Relaxed structures: Pt2Ni2GeSi3

Biaxial strain was applied to Pt2Ni2GeSi3 in the (001) plane. Positive strain is tensile. Indices refer to the conventional cell of the ordered crystal (Pm). The atoms and the rest of the lattice relaxed, so that the only stress is the imposed one.

Pt2Ni2GeSi3 (Pm), relaxed in PBEsol (VASP):
{"group": "Pm", "cell": {"a": 5.321, "b": 3.506, "c": 5.892, "beta": 90.26}, "sites": [["Ge", "1b", 0.2919, 0.5, 0.9163], ["Ni", "1a", 0.9998, 0, 0.8031], ["Ni", "1b", 0.991, 0.5, 0.2012], ["Pt", "1a", 0.5102, 0, 0.6908], ["Pt", "1b", 0.501, 0.5, 0.3047], ["Si", "1a", 0.166, 0, 0.4173], ["Si", "1a", 0.7036, 0, 0.0825], ["Si", "1b", 0.8364, 0.5, 0.5838]]}

Pt2Ni2GeSi3 (Pm), -1.6% biaxial strain in the (001) plane, relaxed in PBEsol (VASP):
{"group": "Pm", "cell": {"a": 5.236, "b": 3.449, "c": 5.999, "beta": 90.25}, "sites": [["Ge", "1b", 0.2909, 0.5, 0.9206], ["Ni", "1a", 0.0004, 0, 0.8005], ["Ni", "1b", 0.9909, 0.5, 0.2029], ["Pt", "1a", 0.5097, 0, 0.6917], ["Pt", "1b", 0.4999, 0.5, 0.3041], ["Si", "1a", 0.1652, 0, 0.4204], ["Si", "1a", 0.7062, 0, 0.0794], ["Si", "1b", 0.8368, 0.5, 0.5804]]}

Pt2Ni2GeSi3 (Pm), -0.8% biaxial strain in the (001) plane, relaxed in PBEsol (VASP):
{"group": "Pm", "cell": {"a": 5.279, "b": 3.477, "c": 5.945, "beta": 90.25}, "sites": [["Ge", "1b", 0.2915, 0.5, 0.9184], ["Ni", "1a", 0.0001, 0, 0.8019], ["Ni", "1b", 0.9909, 0.5, 0.202], ["Pt", "1a", 0.51, 0, 0.6912], ["Pt", "1b", 0.5004, 0.5, 0.3045], ["Si", "1a", 0.1656, 0, 0.4188], ["Si", "1a", 0.7048, 0, 0.081], ["Si", "1b", 0.8366, 0.5, 0.5821]]}

Pt2Ni2GeSi3 (Pm), +0.8% biaxial strain in the (001) plane, relaxed in PBEsol (VASP):
{"group": "Pm", "cell": {"a": 5.364, "b": 3.533, "c": 5.843, "beta": 90.28}, "sites": [["Ge", "1b", 0.2922, 0.5, 0.9144], ["Ni", "1a", 0.9994, 0, 0.8043], ["Ni", "1b", 0.9912, 0.5, 0.2006], ["Pt", "1a", 0.5103, 0, 0.6905], ["Pt", "1b", 0.5017, 0.5, 0.3048], ["Si", "1a", 0.1663, 0, 0.4159], ["Si", "1a", 0.7026, 0, 0.084], ["Si", "1b", 0.8362, 0.5, 0.5855]]}

Pt2Ni2GeSi3 (Pm), +1.6% biaxial strain in the (001) plane, relaxed in PBEsol (VASP):
{"group": "Pm", "cell": {"a": 5.406, "b": 3.561, "c": 5.796, "beta": 90.29}, "sites": [["Ge", "1b", 0.2924, 0.5, 0.9125], ["Ni", "1a", 0.9989, 0, 0.8053], ["Ni", "1b", 0.9915, 0.5, 0.2001], ["Pt", "1a", 0.5103, 0, 0.6902], ["Pt", "1b", 0.5026, 0.5, 0.3048], ["Si", "1a", 0.1666, 0, 0.4145], ["Si", "1a", 0.7018, 0, 0.0855], ["Si", "1b", 0.836, 0.5, 0.5871]]}

Pt2Ni2GeSi3 (Pm), +1.6% biaxial strain in the (001) plane, other dimensions held, relaxed in PBEsol (VASP):
{"group": "Pm", "cell": {"a": 5.406, "b": 3.561, "c": 5.892, "beta": 90.27}, "sites": [["Ge", "1b", 0.2914, 0.5, 0.9144], ["Ni", "1a", 0.9977, 0, 0.8027], ["Ni", "1b", 0.9929, 0.5, 0.2025], ["Pt", "1a", 0.5092, 0, 0.691], ["Pt", "1b", 0.5035, 0.5, 0.3039], ["Si", "1a", 0.1683, 0, 0.4165], ["Si", "1a", 0.7029, 0, 0.0839], ["Si", "1b", 0.8341, 0.5, 0.5851]]}
